Computed properties of Ti5ZnTl2 (I4/mmm)

This crystal was derived from Ti5ZnGa2 (I4/mmm) by replacing Ga by Tl.

How was it computed?
We optimised the atoms and lattice with plane-wave r2SCAN in VASP, keeping the symmetry. We then ran the hybrid HSE06 (VASP) and LDA (GPAW) on the result. For comparison we relaxed it with PBEsol (VASP).

Computing times, on virtual CPUs of a shared Intel Xeon server
Method | k-points | One run
r2SCAN (VASP) | 10×10×10 | not given
r2SCAN (GPAW) | 10×10×10 | 17 min on 8 CPUs
PBEsol (VASP) | 10×10×10 | not given
LDA (GPAW) | 10×10×10 | 16 min on 2 CPUs
MS2 (VASP) | 10×10×10 | not given
MN12-L (VASP) | 10×10×10 | not given
HSE06 (VASP) | 8×8×8 | not given
One run is the wall time to compute the 8-atom cell from scratch, at fixed geometry with those k-points, plus any analysis of its bands, orbitals and charges, which differs between methods. HSE06 (VASP) takes its exact exchange from every second k-point along each axis.

HSE06 tends to make a metal's bands too wide and its moments too large, so a GGA is often nearer to measurement. The density of states is a broadened average over interpolated bands, and can be 20% or more from the value at the Fermi level itself.

Where are the atoms?
The crystal is tetragonal (I4/mmm). Its primitive cell in POSCAR format:
Ti5ZnTl2
1.0
0 -4.1211 0
-4.1211 0 0
2.0606 -2.0606 -8.4948
Ti Zn Tl
5 1 2
Direct
0 0 0
0.6154 0.8846 0.7692
0.3846 0.1154 0.2308
0.1154 0.3846 0.7692
0.8846 0.6154 0.2308
0.5 0.5 0
0.2503 0.7497 0.4993
0.7497 0.2503 0.5007

What does the calculation predict?
Method | Formation energy (eV/atom) | Volume per atom (Å³) | Density of states at E_F (states/eV per atom)
r2SCAN | 0.004 | 18.03 | 1.00
HSE06 | n/a | n/a | 0.59
PBEsol | −0.015 | 17.48 | 1.08
LDA | n/a | n/a | 1.11

It has no band gap in r2SCAN, and the states at the Fermi level are mainly Ti d. It has none in HSE06 either. The machine-learned potential SevenNet-0 has no result, as it relaxes the crystal to another structure.